AgAuSe (Cmme)

AgAuSe was modelled from InCuO (Cmme; itself made from Cu2O by substitution) by replacing Cu by Au, then replacing O by Se, then replacing In by Ag.

Method
The geometry is from PBE (VASP, 450 eV cutoff) under symmetry constraints.

Computing times, on virtual CPUs of a shared server
Method | k-points | One run
PBE (VASP) | 7×7×6 | 3.4 min on 1 CPU
One run is the wall time to compute the 6-atom cell from scratch, at fixed geometry with those k-points, plus any analysis of its bands, orbitals and charges, which differs between methods.

The cell's proportions changed by 54% as it relaxed. A machine-learned potential finds that this structure, once disturbed, distorts and gains at least 59 meV per atom.

Structure
The crystal is orthorhombic (Cmme). Its primitive cell in POSCAR format:
AgAuSe
1.0
1.2038 -5.6409 0
5.7563 0.3664 0
0 0 5.4504
Se Au Ag
2 2 2
Direct
0.25 0.75 0.2206
0.75 0.25 0.7794
0.5 0.5 0.5
0 0 0.5
0 0.5 0
0.5 0 0

Properties
Property | PBE
Band gap (eV) | 1.42
Formation energy (eV/atom) | −0.032
Volume per atom (Å³) | 29.90
Harmonic-mean electron mass (m_e) | 0.483
Harmonic-mean hole mass (m_e) | 0.65
Highest TO phonon at Γ (cm⁻¹) | 255

In PBE the gap is direct; the valence edge is mainly Ag d, Au d and Ag s; the conduction edge is mainly Au d and Ag s. The machine-learned potential SevenNet-l3i5 has no result, as it relaxes the crystal to another structure.

Stability
At 0 K, PBE finds a vibration that is very soft or unstable.